Au2CuSb4 (R-3m)

This crystal was modelled from Au2AgSn4 (C2/m) by replacing Ag by Cu, then replacing Sn by Sb.

Method
The geometry is from r2SCAN (our DFT code, 500 eV cutoff) under symmetry constraints. Values from the hybrid HSE06 (our DFT code), PBEsol (our DFT code) and the machine-learned potential PET-OMat-S follow a separate relaxation.

Computing times, on virtual CPUs of a shared AMD EPYC server
Method | k-points | One run
r2SCAN (our DFT code) | 9×9×9 | 93 s on 1 CPU
r2SCAN (VASP) | 9×9×9 | not given
PBEsol (our DFT code) | 9×9×9 | 62 s on 1 CPU
r2SCAN+rVV10 (our DFT code) | 9×9×9 | 58 s on 1 CPU
HSE06 (our DFT code) | 7×7×7 | 50 s on 8 CPUs
HISS (our DFT code) | 7×7×7 | 55 s on 8 CPUs
PET-OMat-S | n/a | under 1 s on 1 CPU
One run is the wall time to compute the 7-atom cell from scratch, at fixed geometry with those k-points, plus any analysis of its bands, orbitals and charges, which differs between methods.

The cell's proportions changed by 27% as it relaxed. A machine-learned potential finds that this structure, once disturbed, distorts and gains at least 53 meV per atom. HSE06 tends to make a metal's bands too wide and its moments too large, so a GGA is often nearer to measurement. The density of states is a broadened average over interpolated bands, and can be 20% or more from the value at the Fermi level itself. A review of the runs doubts the density of states from HSE06 (our DFT code) and HISS (our DFT code), as the k-mesh, or the interpolation on it, may be too coarse.

Structure
The crystal is trigonal (R-3m). Its primitive cell in extended XYZ format, in Å:
7
Lattice="3.6213 -2.0908 0.0219 3.6213 2.0908 0.0219 -2.4801 0 10.8962" pbc="T T T"
Cu 0 0 0
Sb -0.041 0 6.708
Sb 4.803 0 4.232
Sb 2.406 0 1.297
Sb 2.356 0 9.643
Au -0.017 0 2.762
Au 4.779 0 8.178

Stability
At 0 K, PBEsol finds no imaginary vibration at the zone centre, though PET-OMat-S finds it unstable against strain. In r2SCAN it is unstable against its elements.

Properties
Property | Method and value
Formation energy (eV/atom) | r2SCAN gives 0.056, HSE06 gives 0.049, PBEsol gives 0.008, PET-OMat-S gives 0.017
Volume per atom (Å³) | r2SCAN gives 23.60, HSE06 gives 23.84, PBEsol gives 22.92, PET-OMat-S gives 24.25
Density of states at E_F (states/eV per atom) | r2SCAN gives 0.41, HSE06 gives 0.34, PBEsol gives 0.43
Highest phonon at Γ (cm⁻¹) | HSE06 gives 164, PBEsol gives 161, PET-OMat-S gives 157

It has no band gap in r2SCAN. It has none in HSE06 or HISS either.